Relaxed structures: Ca2Ag3Ga4Al

One point defect at a time was put into Ca2Ag3Ga4Al: Ca vacancy; Ag vacancy (8-fold site); Ag vacancy (5-fold site). The perfect cell has 30 atoms. Its lattice was held, and the atoms relaxed.

Ca2Ag3Ga4Al (P-4m2), relaxed in r2SCAN:
{"group": "P-4m2", "cell": {"a": 4.142, "c": 11.761}, "sites": [["Ag", "1a", 0, 0, 0], ["Ag", "2g", 0, 0.5, 0.3566], ["Al", "1b", 0.5, 0.5, 0], ["Ca", "2g", 0, 0.5, 0.7559], ["Ga", "1c", 0.5, 0.5, 0.5], ["Ga", "1d", 0, 0, 0.5], ["Ga", "2g", 0, 0.5, 0.1386]]}

Ca2Ag3Ga4Al (P-4m2), relaxed in PBEsol:
{"group": "P-4m2", "cell": {"a": 4.098, "c": 11.747}, "sites": [["Ag", "1a", 0, 0, 0], ["Ag", "2g", 0, 0.5, 0.3564], ["Al", "1b", 0.5, 0.5, 0], ["Ca", "2g", 0, 0.5, 0.7565], ["Ga", "1c", 0.5, 0.5, 0.5], ["Ga", "1d", 0, 0, 0.5], ["Ga", "2g", 0, 0.5, 0.1399]]}

Ca2Ag3Ga4Al (P-4m2), relaxed in r2SCAN+rVV10:
{"group": "P-4m2", "cell": {"a": 4.114, "c": 11.738}, "sites": [["Ag", "1a", 0, 0, 0], ["Ag", "2g", 0, 0.5, 0.3566], ["Al", "1b", 0.5, 0.5, 0], ["Ca", "2g", 0, 0.5, 0.7555], ["Ga", "1c", 0.5, 0.5, 0.5], ["Ga", "1d", 0, 0, 0.5], ["Ga", "2g", 0, 0.5, 0.1391]]}

A neutral Ca vacancy in Ca2Ag3Ga4Al (P-4m2), 30-atom cell, relaxed in r2SCAN:
29
Lattice="4.1419 4.1419 0 8.2838 -4.1419 0 0 0 -11.7615" pbc="T T T"
Ag 4.142 0 -11.711
Al 6.213 2.071 -11.738
Ga 6.279 -0.062 -10.122
Ga 10.355 0 -10.1
Ga 2.005 0.062 -10.122
Ca 4.129 -2.053 -8.88
Ca 4.155 2.053 -8.88
Ag 6.287 -0.062 -7.571
Ag 10.355 0 -7.562
Ag 1.997 0.063 -7.571
Ga 4.142 0 -5.968
Ga 6.156 -2.08 -5.855
Ga 2.127 2.08 -5.855
Ga 6.213 2.071 -5.943
Ga 8.297 0.066 -5.846
Ga 4.129 4.075 -5.846
Ag 8.284 -2.071 -4.257
Ag 4.076 -1.989 -4.171
Ag 4.208 1.989 -4.171
Ca 10.355 0 -2.906
Ca 2.051 0 -2.85
Ca 6.233 0 -2.85
Ga 8.284 -2.071 -1.66
Ga 4.138 -2.035 -1.616
Ga 4.146 2.035 -1.616
Al 6.219 -2.085 -0.023
Al 10.349 -2.057 -0.023
Ag 8.304 0.001 -0.036
Ag 12.405 -0.001 -0.036

A neutral Ca vacancy in Ca2Ag3Ga4Al (P-4m2), 30-atom cell, relaxed in PBEsol:
29
Lattice="4.0976 4.0976 0 8.1951 -4.0976 0 0 0 -11.7466" pbc="T T T"
Ag 4.098 0 -11.687
Al 6.146 2.049 -11.717
Ga 6.231 -0.077 -10.09
Ga 10.244 0 -10.057
Ga 1.964 0.077 -10.09
Ca 4.078 -2.022 -8.867
Ca 4.117 2.022 -8.867
Ag 6.23 -0.069 -7.563
Ag 1.965 0.069 -7.563
Ag 10.244 0 -7.546
Ga 4.098 0 -5.975
Ga 6.146 2.049 -5.945
Ga 6.106 -2.058 -5.845
Ga 8.21 0.053 -5.833
Ga 2.089 2.058 -5.845
Ga 4.082 4.045 -5.833
Ag 4.035 -1.964 -4.175
Ag 8.195 -2.049 -4.229
Ag 4.16 1.964 -4.175
Ca 10.244 0 -2.901
Ca 2.025 -0.001 -2.848
Ca 6.17 0.001 -2.848
Ga 8.195 -2.049 -1.668
Ga 4.089 -2.006 -1.638
Ga 4.106 2.006 -1.638
Al 6.147 -2.068 -0.028
Al 10.243 -2.029 -0.028
Ag 8.221 0.008 -0.04
Ag 12.267 -0.008 -0.04

A neutral Ca vacancy in Ca2Ag3Ga4Al (P-4m2), 30-atom cell, relaxed in r2SCAN+rVV10:
29
Lattice="4.114 4.114 0 8.228 -4.114 0 0 0 -11.7383" pbc="T T T"
Ag 4.114 0 -11.681
Al 6.171 2.057 -11.713
Ga 6.246 -0.069 -10.093
Ga 10.285 0 -10.069
Ga 1.982 0.069 -10.093
Ca 4.098 -2.035 -8.854
Ca 4.13 2.035 -8.854
Ag 6.259 -0.075 -7.555
Ag 1.969 0.075 -7.555
Ag 10.285 0 -7.547
Ga 4.114 0 -5.972
Ga 6.171 2.057 -5.941
Ga 6.119 -2.069 -5.838
Ga 8.245 0.063 -5.827
Ga 2.109 2.069 -5.838
Ga 4.097 4.051 -5.827
Ag 8.228 -2.057 -4.242
Ag 4.046 -1.968 -4.167
Ag 4.182 1.968 -4.167
Ca 2.034 0.001 -2.851
Ca 6.194 -0.001 -2.851
Ca 10.285 0 -2.906
Ga 8.228 -2.057 -1.661
Ga 4.109 -2.018 -1.622
Ga 4.119 2.018 -1.622
Al 6.175 -2.073 -0.025
Al 10.281 -2.041 -0.025
Ag 8.251 0.004 -0.037
Ag 12.319 -0.004 -0.037

A neutral Ag vacancy (8-fold site) in Ca2Ag3Ga4Al (P-4m2), 30-atom cell, relaxed in r2SCAN:
{"group": "C222", "cell": {"a": 5.858, "b": 17.573, "c": 11.761}, "sites": [["Ag", "4g", 0, 0.3341, 0], ["Ag", "4k", 0.25, 0.25, 0.36], ["Ag", "8l", 0.2448, 0.0818, 0.6491], ["Al", "2b", 0, 0.5, 0], ["Al", "4g", 0, 0.1699, 0], ["Ca", "4k", 0.25, 0.25, 0.7572], ["Ca", "8l", 0.241, 0.4156, 0.2424], ["Ga", "2c", 0, 0.5, 0.5], ["Ga", "2d", 0, 0, 0.5], ["Ga", "4h", 0, 0.1643, 0.5], ["Ga", "4h", 0, 0.3372, 0.5], ["Ga", "4k", 0.25, 0.25, 0.1405], ["Ga", "8l", 0.2257, 0.0764, 0.8723]]}

A neutral Ag vacancy (8-fold site) in Ca2Ag3Ga4Al (P-4m2), 30-atom cell, relaxed in PBEsol:
{"group": "C222", "cell": {"a": 5.795, "b": 17.384, "c": 11.747}, "sites": [["Ag", "4g", 0, 0.3353, 0], ["Ag", "4k", 0.25, 0.25, 0.3592], ["Ag", "8l", 0.2434, 0.082, 0.649], ["Al", "2b", 0, 0.5, 0], ["Al", "4g", 0, 0.1705, 0], ["Ca", "4k", 0.25, 0.25, 0.7583], ["Ca", "8l", 0.2377, 0.4152, 0.244], ["Ga", "2c", 0, 0.5, 0.5], ["Ga", "2d", 0, 0, 0.5], ["Ga", "4h", 0, 0.165, 0.5], ["Ga", "4h", 0, 0.3367, 0.5], ["Ga", "4k", 0.25, 0.25, 0.1417], ["Ga", "8l", 0.2195, 0.0747, 0.8707]]}

A neutral Ag vacancy (8-fold site) in Ca2Ag3Ga4Al (P-4m2), 30-atom cell, relaxed in r2SCAN+rVV10:
{"group": "C222", "cell": {"a": 5.818, "b": 17.454, "c": 11.738}, "sites": [["Ag", "4g", 0, 0.3345, 0], ["Ag", "4k", 0.25, 0.25, 0.3598], ["Ag", "8l", 0.2445, 0.0819, 0.6489], ["Al", "2b", 0, 0.5, 0], ["Al", "4g", 0, 0.1699, 0], ["Ca", "4k", 0.25, 0.25, 0.7571], ["Ca", "8l", 0.24, 0.4155, 0.2434], ["Ga", "2c", 0, 0.5, 0.5], ["Ga", "2d", 0, 0, 0.5], ["Ga", "4h", 0, 0.1645, 0.5], ["Ga", "4h", 0, 0.337, 0.5], ["Ga", "4k", 0.25, 0.25, 0.1408], ["Ga", "8l", 0.2237, 0.0758, 0.8716]]}

A neutral Ag vacancy (5-fold site) in Ca2Ag3Ga4Al (P-4m2), 30-atom cell, relaxed in r2SCAN:
29
Lattice="4.1419 4.1419 0 8.2838 -4.1419 0 0 0 -11.7615" pbc="T T T"
Ga 2.062 0.006 -10.144
Ga 6.222 -0.006 -10.144
Ga 10.355 0 -10.108
Ca 4.126 -2.052 -8.868
Ca 8.284 -2.071 -8.919
Ca 4.158 2.052 -8.868
Ag 2.041 0.021 -7.559
Ag 6.243 -0.021 -7.559
Ag 10.355 0 -7.504
Ga 4.142 0 -5.899
Ga 6.213 2.071 -5.884
Ga 8.288 -3.969 -5.754
Ga 8.279 -0.173 -5.754
Ga 6.379 -2.064 -5.746
Ga 10.188 -2.078 -5.746
Ag 8.332 2.022 -4.264
Ag 4.094 2.12 -4.264
Ca 2.055 0.015 -2.942
Ca 6.229 -0.015 -2.942
Ca 10.355 0 -2.922
Ga 4.141 -2.066 -1.674
Ga 8.284 -2.071 -1.68
Ga 4.143 2.066 -1.674
Al 6.207 -2.079 -0.017
Al 10.36 -2.062 -0.017
Ag 4.142 0 -0.013
Ag 8.294 0.001 -0.02
Ag 12.415 -0.001 -0.02
Al 6.213 2.071 -0.024

A neutral Ag vacancy (5-fold site) in Ca2Ag3Ga4Al (P-4m2), 30-atom cell, relaxed in PBEsol:
29
Lattice="4.0976 4.0976 0 8.1951 -4.0976 0 0 0 -11.7466" pbc="T T T"
Ga 2.033 0.01 -10.111
Ga 6.162 -0.01 -10.111
Ga 10.244 0 -10.083
Ca 4.081 -2.028 -8.859
Ca 8.195 -2.049 -8.905
Ca 4.114 2.028 -8.859
Ag 2.014 0.027 -7.548
Ag 6.182 -0.027 -7.548
Ag 10.244 0 -7.5
Ga 4.098 0 -5.895
Ga 6.146 2.049 -5.881
Ga 8.196 -3.946 -5.74
Ga 10.099 -2.052 -5.739
Ga 6.291 -2.045 -5.739
Ga 8.194 -0.151 -5.74
Ag 8.231 2.014 -4.24
Ag 4.062 2.084 -4.24
Ca 2.036 0.01 -2.932
Ca 6.159 -0.01 -2.932
Ca 10.244 0 -2.922
Ga 4.099 -2.043 -1.679
Ga 8.195 -2.049 -1.745
Ga 4.097 2.043 -1.679
Ag 8.185 -4.088 -0.029
Al 6.156 -2.057 -0.026
Al 10.235 -2.04 -0.026
Ag 4.098 0 -0.002
Ag 8.205 -0.01 -0.029
Al 6.146 2.049 -0.015

A neutral Ag vacancy (5-fold site) in Ca2Ag3Ga4Al (P-4m2), 30-atom cell, relaxed in r2SCAN+rVV10:
29
Lattice="4.114 4.114 0 8.228 -4.114 0 0 0 -11.7383" pbc="T T T"
Ga 2.045 0.007 -10.116
Ga 6.183 -0.007 -10.116
Ga 10.285 0 -10.083
Ca 8.228 -2.057 -8.892
Ca 4.099 -2.037 -8.843
Ca 4.129 2.037 -8.843
Ag 2.024 0.023 -7.543
Ag 6.204 -0.023 -7.543
Ag 10.285 0 -7.491
Ga 4.114 0 -5.889
Ga 6.171 2.057 -5.874
Ga 8.231 -3.946 -5.739
Ga 6.33 -2.051 -5.735
Ga 10.126 -2.063 -5.735
Ga 8.225 -0.168 -5.739
Ag 8.27 2.014 -4.251
Ag 4.072 2.1 -4.251
Ca 2.039 0.016 -2.943
Ca 6.189 -0.016 -2.943
Ca 10.285 0 -2.928
Ga 8.228 -2.057 -1.699
Ga 4.113 -2.05 -1.674
Ga 4.115 2.05 -1.674
Al 6.17 -2.065 -0.019
Al 10.286 -2.049 -0.019
Ag 4.114 0 -0.008
Ag 8.238 -0.002 -0.023
Ag 12.332 0.002 -0.023
Al 6.171 2.057 -0.02
